Relaxed structures: Ga2S3

A uniaxial stress strained Ga2S3 along [010]. Positive strain is tensile. The atoms and the rest of the lattice relaxed, so that the only stress is the imposed one.

Ga2S3 (Cc), -0.5% uniaxial strain along [010], relaxed in HSE06:
{"group": "Cc", "cell": {"a": 11.354, "b": 6.466, "c": 7.08, "beta": 121.17}, "sites": [["Ga", "4a", 0.1588, 0.4024, 0.4891], ["Ga", "4a", 0.4991, 0.4343, 0.4994], ["S", "4a", 0.0318, 0.4122, 0.1069], ["S", "4a", 0.1997, 0.0896, 0.633], ["S", "4a", 0.3627, 0.4157, 0.1168]]}

Ga2S3 (Cc), -0.5% uniaxial strain along [010], relaxed in PBEsol:
{"group": "Cc", "cell": {"a": 11.138, "b": 6.361, "c": 7.009, "beta": 121.03}, "sites": [["Ga", "4a", 0.1594, 0.4033, 0.4906], ["Ga", "4a", 0.4995, 0.433, 0.4994], ["S", "4a", 0.0252, 0.4179, 0.1062], ["S", "4a", 0.206, 0.0848, 0.6351], ["S", "4a", 0.362, 0.4029, 0.1139]]}

Ga2S3 (Cc), -0.5% uniaxial strain along [010], relaxed in r2SCAN:
{"group": "Cc", "cell": {"a": 11.27, "b": 6.425, "c": 7.065, "beta": 121.08}, "sites": [["Ga", "4a", 0.1589, 0.4025, 0.4896], ["Ga", "4a", 0.4992, 0.4335, 0.4993], ["S", "4a", 0.0298, 0.4143, 0.1073], ["S", "4a", 0.2015, 0.0876, 0.6326], ["S", "4a", 0.3627, 0.4122, 0.1164]]}

Ga2S3 (Cc), -1% uniaxial strain along [010], relaxed in HSE06:
{"group": "Cc", "cell": {"a": 11.37, "b": 6.433, "c": 7.085, "beta": 121.16}, "sites": [["Ga", "4a", 0.1592, 0.4025, 0.4892], ["Ga", "4a", 0.4987, 0.4342, 0.4995], ["S", "4a", 0.0318, 0.4136, 0.1074], ["S", "4a", 0.1997, 0.088, 0.6322], ["S", "4a", 0.3628, 0.4149, 0.117]]}

Ga2S3 (Cc), -1% uniaxial strain along [010], relaxed in PBEsol:
{"group": "Cc", "cell": {"a": 11.155, "b": 6.329, "c": 7.014, "beta": 121.03}, "sites": [["Ga", "4a", 0.1597, 0.4034, 0.4907], ["Ga", "4a", 0.4992, 0.4328, 0.4994], ["S", "4a", 0.0253, 0.4194, 0.1067], ["S", "4a", 0.2059, 0.0832, 0.6344], ["S", "4a", 0.362, 0.4021, 0.114]]}

Ga2S3 (Cc), -1% uniaxial strain along [010], relaxed in r2SCAN:
{"group": "Cc", "cell": {"a": 11.288, "b": 6.393, "c": 7.07, "beta": 121.08}, "sites": [["Ga", "4a", 0.1592, 0.4026, 0.4897], ["Ga", "4a", 0.4988, 0.4333, 0.4993], ["S", "4a", 0.0298, 0.4158, 0.1077], ["S", "4a", 0.2015, 0.086, 0.6319], ["S", "4a", 0.3627, 0.4115, 0.1166]]}

Ga2S3 (Cc), -1.5% uniaxial strain along [010], relaxed in HSE06 (doubtful: two programs disagree under PBEsol):
{"group": "Cc", "cell": {"a": 11.39, "b": 6.401, "c": 7.091, "beta": 121.17}, "sites": [["Ga", "4a", 0.1595, 0.4026, 0.4893], ["Ga", "4a", 0.4983, 0.434, 0.4994], ["S", "4a", 0.0319, 0.4151, 0.1078], ["S", "4a", 0.1996, 0.0864, 0.6315], ["S", "4a", 0.3628, 0.4142, 0.1172]]}

Ga2S3 (Cc), -1.5% uniaxial strain along [010], relaxed in PBEsol (doubtful: two programs disagree under PBEsol):
{"group": "Cc", "cell": {"a": 11.175, "b": 6.297, "c": 7.021, "beta": 121.04}, "sites": [["Ga", "4a", 0.1601, 0.4035, 0.4908], ["Ga", "4a", 0.4988, 0.4327, 0.4994], ["S", "4a", 0.0254, 0.4209, 0.1072], ["S", "4a", 0.2058, 0.0814, 0.6335], ["S", "4a", 0.3621, 0.4013, 0.1143]]}

Ga2S3 (Cc), -1.5% uniaxial strain along [010], relaxed in r2SCAN (doubtful: two programs disagree under PBEsol):
{"group": "Cc", "cell": {"a": 11.308, "b": 6.361, "c": 7.076, "beta": 121.09}, "sites": [["Ga", "4a", 0.1596, 0.4027, 0.4898], ["Ga", "4a", 0.4985, 0.4332, 0.4993], ["S", "4a", 0.0299, 0.4172, 0.1082], ["S", "4a", 0.2014, 0.0844, 0.6311], ["S", "4a", 0.3628, 0.4108, 0.1168]]}

Ga2S3 (Cc), -1.5% uniaxial strain along [010], other dimensions held, relaxed in HSE06:
{"group": "Cc", "cell": {"a": 11.34, "b": 6.401, "c": 7.075, "beta": 121.17}, "sites": [["Ga", "4a", 0.1593, 0.4027, 0.4896], ["Ga", "4a", 0.4987, 0.4337, 0.5], ["S", "4a", 0.0309, 0.4153, 0.1076], ["S", "4a", 0.2005, 0.0861, 0.6309], ["S", "4a", 0.3627, 0.413, 0.1171]]}

Ga2S3 (Cc), -1.5% uniaxial strain along [010], other dimensions held, relaxed in PBEsol:
{"group": "Cc", "cell": {"a": 11.122, "b": 6.297, "c": 7.004, "beta": 121.02}, "sites": [["Ga", "4a", 0.1598, 0.4035, 0.4911], ["Ga", "4a", 0.4991, 0.4323, 0.4995], ["S", "4a", 0.0244, 0.4209, 0.107], ["S", "4a", 0.2068, 0.0815, 0.6337], ["S", "4a", 0.362, 0.4002, 0.1139]]}

Ga2S3 (Cc), -1.5% uniaxial strain along [010], other dimensions held, relaxed in r2SCAN:
{"group": "Cc", "cell": {"a": 11.255, "b": 6.361, "c": 7.06, "beta": 121.07}, "sites": [["Ga", "4a", 0.1593, 0.4028, 0.49], ["Ga", "4a", 0.4988, 0.4329, 0.4997], ["S", "4a", 0.0289, 0.4173, 0.108], ["S", "4a", 0.2024, 0.0843, 0.6308], ["S", "4a", 0.3627, 0.4096, 0.1167]]}
